Relaxed structures: WS2

Biaxial strain was applied to a sheet of WS2 in its plane. Positive strain is tensile. Only the atoms relaxed in the strained cells.

A sheet of WS2, -0.8% biaxial strain in its plane, relaxed in r2SCAN (VASP):
3
Lattice="3.1571 0 0 -1.5786 2.7342 0 0 0 16.1498" pbc="T T F"
S 0 1.823 6.506
W 1.579 0.911 8.075
S 0 1.823 9.643

A sheet of WS2, +0.8% biaxial strain in its plane, relaxed in r2SCAN (VASP):
3
Lattice="3.2081 0 0 -1.604 2.7783 0 0 0 16.1498" pbc="T T F"
S 0 1.852 6.524
W 1.604 0.926 8.075
S 0 1.852 9.626

A sheet of WS2, +1.6% biaxial strain in its plane, relaxed in r2SCAN (VASP):
3
Lattice="3.2335 0 0 -1.6168 2.8003 0 0 0 16.1498" pbc="T T F"
S 0 1.867 6.532
W 1.617 0.933 8.075
S 0 1.867 9.618
